Magnetic moments of LiNiNbO4 (P4322)

The starting structure is Materials Project mp-777650.

VASP relaxed the atoms and the lattice in PBE+U, with PBE PAW potentials (Li_sv, O, Ni_pv, Nb_pv), a 520 eV cutoff, Gaussian smearing of 0.05 eV, U = 6.2 eV on Ni d and 4×4×3 k-points along the computed cell's own vectors. r2SCAN was run once at that geometry, with no U, from the same starting spins. The spins are collinear and spin–orbit coupling is left out, so no moment has an orbital part. An atom's moment is the part within a sphere round it, so the atoms' moments needn't add up to the cell's. In a test, such moments on V to Ni lay typically 0.2 to 0.4 μB from measured ordered moments. In a test, a search of spin orders like the one below ended with antiparallel spins for three in four known antiferromagnets, and with parallel ones for seven in eight ferromagnets.

Computing times, on virtual CPUs of a shared server
Method | k-points | Work | Runs | Total CPU time
PBE+U (VASP) | 4×4×3 | 1 cell of 28 atoms, relaxed | 4 | 2.7 h
r2SCAN (VASP) | 4×4×3 | 1 cell of 28 atoms, fixed geometry | 1 | 55 min
A total includes any relaxation, mostly from another method's geometry, and further runs for band edges, spin states, other properties or references, whose cells and meshes can differ.

The PBE+U formation energy is against the pure elements, each relaxed by the same method but with no U on Ni. It includes the fitted corrections of Wang et al. (2021) that the Materials Project uses: −0.687 eV for each O and −2.541 eV for each Ni. In a test on known compounds, such values lay typically 0.05 eV per atom from measured enthalpies, and over 0.18 in one case of ten. It doesn't show whether the crystal is stable against other compounds.

The crystal is tetragonal (P4322). Its 28-atom cell in fractional coordinates:
a, b, c = 6.05, 6.05, 8.593 Å; α, β, γ = 90°, 90°, 90°
Li 0 0.2376 0
Li 0 0.7624 0.5
Li 0.2376 0 0.25
Li 0.7624 0 0.75
O 0.0036 0.2564 0.2542
O 0.0036 0.7436 0.2458
O 0.2564 0.0036 0.9958
O 0.2564 0.9964 0.5042
O 0.2569 0.4945 0.0075
O 0.2569 0.5055 0.4925
O 0.4945 0.2569 0.2425
O 0.4945 0.7431 0.2575
O 0.5055 0.2569 0.7575
O 0.5055 0.7431 0.7425
O 0.7431 0.5055 0.5075
O 0.7431 0.4945 0.9925
O 0.7436 0.0036 0.0042
O 0.7436 0.9964 0.4958
O 0.9964 0.2564 0.7458
O 0.9964 0.7436 0.7542
Ni 0.2443 0.5 0.25
Ni 0.5 0.2443 0
Ni 0.5 0.7557 0.5
Ni 0.7557 0.5 0.75
Nb 0.2538 0.2538 0.625
Nb 0.2538 0.7462 0.875
Nb 0.7462 0.2538 0.375
Nb 0.7462 0.7462 0.125

Spin moments in μB, in the same order of atoms:
PBE+U: 0.00 0.00 0.00 0.00 0.02 0.02 0.02 0.02 0.04 0.04 0.04 0.04 0.04 0.04 0.04 0.04 0.02 0.02 0.02 0.02 1.79 1.79 1.79 1.79 0.06 0.06 0.06 0.06
r2SCAN: 0.00 0.00 0.00 0.00 0.04 0.04 0.04 0.04 0.08 0.08 0.08 0.08 0.08 0.08 0.08 0.08 0.04 0.04 0.04 0.04 1.68 1.68 1.68 1.68 0.06 0.06 0.06 0.06

Property | Method and value
Net spin moment of the 28-atom cell | PBE+U gives 8.00 μB, r2SCAN gives 8.00 μB
Formation energy | PBE+U gives −2.414 eV/atom
Volume | PBE+U gives 11.23 Å³ per atom

In PBE+U the state given has parallel spins, and a gap at the computed k-points. Its spins started with sizes of 3 μB on Ni and 0.6 μB on Nb. The crystal was first relaxed from a start with parallel spins, and two other patterns of signs were then tried at that geometry. The first state is the one given. The nearest other had antiparallel spins that cancel, and lay within 1 meV per atom of Ni of it, above or below. So small a difference leaves the true order open. The relaxation kept the symmetry of the atoms and their starting spins. Any distortions of under 0.02 Å were then averaged out.